Ti2Ni2GePt (Pmn21)

Ti2Ni2GePt was modelled from Ti2Ni2GeSi (Pmn21; itself made from TiNiSi by substitution) by replacing Si by Pt.

Method
We optimised the atoms and lattice with plane-wave PBE in VASP, keeping the symmetry. For comparison we relaxed it with the machine-learned potential SevenNet-l3i5.

Computing times, on virtual CPUs of a shared server
Method | k-points | One run
PBE (VASP) | 8×5×4 | 2.8 min on 4 CPUs
r2SCAN (VASP) | 8×5×4 | 7.4 min on 4 CPUs
SevenNet-l3i5 | n/a | under 1 s on 1 CPU
One run is the wall time to compute the 12-atom cell from scratch, at fixed geometry with those k-points, plus any analysis of its bands, orbitals and charges, which differs between methods.

The density of states is a broadened average over interpolated bands, and can be 20% or more from the value at the Fermi level itself. The properties listed below are for a state with no moment on Ni.

Structure
The crystal is orthorhombic (Pmn21). Its primitive cell in extended XYZ format, in Å:
12
Lattice="3.5951 0 0 0 6.5968 0 0 0 7.3906" pbc="T T T"
Pt 0 3.261 4.54
Pt 1.798 3.336 0.845
Ti 0 5.175 1.474
Ti 1.798 4.604 5.953
Ti 0 1.993 2.258
Ti 1.798 1.422 5.17
Ni 0 5.889 4.209
Ni 1.798 4.358 3.156
Ni 0 2.239 6.851
Ni 1.798 0.708 0.514
Ge 1.798 0.123 2.839
Ge 0 6.474 6.534

Stability
At 0 K, SevenNet-l3i5 finds no imaginary vibration in a supercell of 48 atoms.

Properties
Formation energy (eV/atom): PBE gives −0.567, SevenNet-l3i5 gives −0.650
Volume per atom (Å³): PBE gives 14.61, SevenNet-l3i5 gives 14.31
Bulk modulus (GPa): SevenNet-l3i5 gives 154
Density of states within 0.4 eV of E_F (states/eV per atom): PBE gives 0.81

It has no band gap in PBE, and the states at the Fermi level are mainly Ti d and Ni d.